Relaxed structures: Mo3Al2C

One point defect at a time was put into Mo3Al2C: Al vacancy; Mo vacancy. The perfect cell has 24 atoms. Its lattice was held, and the atoms relaxed.

A neutral Al vacancy in Mo3Al2C (P4132), 24-atom cell, relaxed in PBEsol (VASP):
{"group": "R3", "cell": {"a": 9.652, "c": 11.821}, "sites": [["Al", "3a", 0, 0, 0.8241], ["Al", "9b", 0.039, 0.5991, 0.5275], ["Al", "9b", 0.1631, 0.7259, 0.0695], ["C", "3a", 0, 0, 0.1186], ["C", "9b", 0.0918, 0.4189, 0.2794], ["Mo", "9b", 0.0111, 0.8368, 0.6357], ["Mo", "9b", 0.0533, 0.1943, 0.2337], ["Mo", "9b", 0.0958, 0.3554, 0.4546], ["Mo", "9b", 0.1832, 0.4761, 0.674]]}

A neutral Mo vacancy in Mo3Al2C (P4132), 24-atom cell, relaxed in PBEsol (VASP):
23
Lattice="6.8248 0 0 0 6.8248 0 0 0 6.8248" pbc="T T T"
Mo 5.948 4.805 0.271
Al 0.435 0.458 0.475
Mo 1.368 3.109 0.888
C 4.265 5.977 0.859
Al 5.562 2.151 1.348
Mo 3.174 0.924 1.388
Mo 3.76 4.119 2.031
Al 1.271 5.594 2.165
C 2.583 2.494 2.629
Mo 5.357 6.506 2.63
Al 6.383 3.909 2.964
Mo 0.853 1.392 3.098
Al 2.969 6.467 3.857
C 5.948 0.923 4.2
Mo 2.003 3.777 4.169
Al 4.608 4.662 4.625
Mo 0.338 6.007 4.816
Mo 6.528 2.463 5.484
Al 2.148 1.258 5.615
Mo 4.771 0.325 5.825
C 0.853 4.233 5.939
Al 3.923 2.919 6.368
Mo 2.583 5.389 6.511
